Relaxed structures: Sr2TiRuO6

In Sr2TiRuO6, every Ru atom was replaced by Zr, Nb, Hf or Ir. Each began in the structure of Sr2TiRuO6, and the atoms and the lattice relaxed within its symmetry.

Sr2TiRuO6 (P4/mmm), relaxed in TPSS (VASP):
{"group": "P4/mmm", "cell": {"a": 5.599, "c": 3.879}, "sites": [["O", "1b", 0, 0, 0.5], ["O", "1d", 0.5, 0.5, 0.5], ["O", "4j", 0.2528, 0.2528, 0], ["Ru", "1a", 0, 0, 0], ["Sr", "2e", 0, 0.5, 0.5], ["Ti", "1c", 0.5, 0.5, 0]]}

Sr2TiNbO6 (P4/mmm), relaxed in r2SCAN (VASP):
{"group": "P4/mmm", "cell": {"a": 5.62, "c": 3.989}, "sites": [["Nb", "1a", 0, 0, 0], ["O", "1b", 0, 0, 0.5], ["O", "1d", 0.5, 0.5, 0.5], ["O", "4j", 0.2509, 0.2509, 0], ["Sr", "2e", 0, 0.5, 0.5], ["Ti", "1c", 0.5, 0.5, 0]]}

Sr2TiNbO6 (P4/mmm), relaxed in TPSS (VASP):
{"group": "P4/mmm", "cell": {"a": 5.64, "c": 4.004}, "sites": [["Nb", "1a", 0, 0, 0], ["O", "1b", 0, 0, 0.5], ["O", "1d", 0.5, 0.5, 0.5], ["O", "4j", 0.251, 0.251, 0], ["Sr", "2e", 0, 0.5, 0.5], ["Ti", "1c", 0.5, 0.5, 0]]}

Sr2TiNbO6 (P4/mmm), relaxed in LDA (SIESTA):
{"group": "P4/mmm", "cell": {"a": 5.55, "c": 3.94}, "sites": [["Nb", "1a", 0, 0, 0], ["O", "1b", 0, 0, 0.5], ["O", "1d", 0.5, 0.5, 0.5], ["O", "4j", 0.252, 0.252, 0], ["Sr", "2e", 0, 0.5, 0.5], ["Ti", "1c", 0.5, 0.5, 0]]}

Sr2TiHfO6 (P4/mmm), unstable to distortion according to a learned potential, relaxed in r2SCAN (VASP):
{"group": "P4/mmm", "cell": {"a": 5.66, "c": 4.031}, "sites": [["Hf", "1a", 0, 0, 0], ["O", "1b", 0, 0, 0.5], ["O", "1d", 0.5, 0.5, 0.5], ["O", "4j", 0.2564, 0.2564, 0], ["Sr", "2e", 0, 0.5, 0.5], ["Ti", "1c", 0.5, 0.5, 0]]}

Sr2TiHfO6 (P4/mmm), unstable to distortion according to a learned potential, relaxed in TPSS (VASP):
{"group": "P4/mmm", "cell": {"a": 5.685, "c": 4.048}, "sites": [["Hf", "1a", 0, 0, 0], ["O", "1b", 0, 0, 0.5], ["O", "1d", 0.5, 0.5, 0.5], ["O", "4j", 0.2564, 0.2564, 0], ["Sr", "2e", 0, 0.5, 0.5], ["Ti", "1c", 0.5, 0.5, 0]]}

Sr2TiHfO6 (P4/mmm), unstable to distortion according to a learned potential, relaxed in LDA (SIESTA):
{"group": "P4/mmm", "cell": {"a": 5.592, "c": 3.983}, "sites": [["Hf", "1a", 0, 0, 0], ["O", "1b", 0, 0, 0.5], ["O", "1d", 0.5, 0.5, 0.5], ["O", "4j", 0.2568, 0.2568, 0], ["Sr", "2e", 0, 0.5, 0.5], ["Ti", "1c", 0.5, 0.5, 0]]}

Sr2TiIrO6 (P4/mmm), unstable to distortion according to a learned potential, relaxed in PBEsol (VASP):
{"group": "P4/mmm", "cell": {"a": 5.547, "c": 3.898}, "sites": [["Ir", "1a", 0, 0, 0], ["O", "1b", 0, 0, 0.5], ["O", "1d", 0.5, 0.5, 0.5], ["O", "4j", 0.2533, 0.2533, 0], ["Sr", "2e", 0, 0.5, 0.5], ["Ti", "1c", 0.5, 0.5, 0]]}

Sr2TiIrO6 (P4/mmm), unstable to distortion according to a learned potential, relaxed in TPSS (VASP):
{"group": "P4/mmm", "cell": {"a": 5.599, "c": 3.927}, "sites": [["Ir", "1a", 0, 0, 0], ["O", "1b", 0, 0, 0.5], ["O", "1d", 0.5, 0.5, 0.5], ["O", "4j", 0.2535, 0.2535, 0], ["Sr", "2e", 0, 0.5, 0.5], ["Ti", "1c", 0.5, 0.5, 0]]}

Sr2TiIrO6 (P4/mmm), unstable to distortion according to a learned potential, relaxed in LDA (SIESTA):
{"group": "P4/mmm", "cell": {"a": 5.492, "c": 3.862}, "sites": [["Ir", "1a", 0, 0, 0], ["O", "1b", 0, 0, 0.5], ["O", "1d", 0.5, 0.5, 0.5], ["O", "4j", 0.2528, 0.2528, 0], ["Sr", "2e", 0, 0.5, 0.5], ["Ti", "1c", 0.5, 0.5, 0]]}

Sr2TiZrO6 (P4/mmm), held on the lattice of Sr2TiRuO6, relaxed in r2SCAN (VASP):
{"group": "P4/mmm", "cell": {"a": 5.577, "c": 3.861}, "sites": [["O", "1b", 0, 0, 0.5], ["O", "1d", 0.5, 0.5, 0.5], ["O", "4j", 0.258, 0.258, 0], ["Sr", "2e", 0, 0.5, 0.5], ["Ti", "1c", 0.5, 0.5, 0], ["Zr", "1a", 0, 0, 0]]}

Sr2TiZrO6 (P4/mmm), held on the lattice of Sr2TiRuO6, relaxed in PBEsol (VASP):
{"group": "P4/mmm", "cell": {"a": 5.541, "c": 3.844}, "sites": [["O", "1b", 0, 0, 0.5], ["O", "1d", 0.5, 0.5, 0.5], ["O", "4j", 0.258, 0.258, 0], ["Sr", "2e", 0, 0.5, 0.5], ["Ti", "1c", 0.5, 0.5, 0], ["Zr", "1a", 0, 0, 0]]}

Sr2TiZrO6 (P4/mmm), held on the lattice of Sr2TiRuO6, relaxed in TPSS (VASP):
{"group": "P4/mmm", "cell": {"a": 5.599, "c": 3.879}, "sites": [["O", "1b", 0, 0, 0.5], ["O", "1d", 0.5, 0.5, 0.5], ["O", "4j", 0.2577, 0.2577, 0], ["Sr", "2e", 0, 0.5, 0.5], ["Ti", "1c", 0.5, 0.5, 0], ["Zr", "1a", 0, 0, 0]]}

Sr2TiZrO6 (P4/mmm), held on the lattice of Sr2TiRuO6, relaxed in LDA (SIESTA):
{"group": "P4/mmm", "cell": {"a": 5.488, "c": 3.828}, "sites": [["O", "1b", 0, 0, 0.5], ["O", "1d", 0.5, 0.5, 0.5], ["O", "4j", 0.2581, 0.2581, 0], ["Sr", "2e", 0, 0.5, 0.5], ["Ti", "1c", 0.5, 0.5, 0], ["Zr", "1a", 0, 0, 0]]}
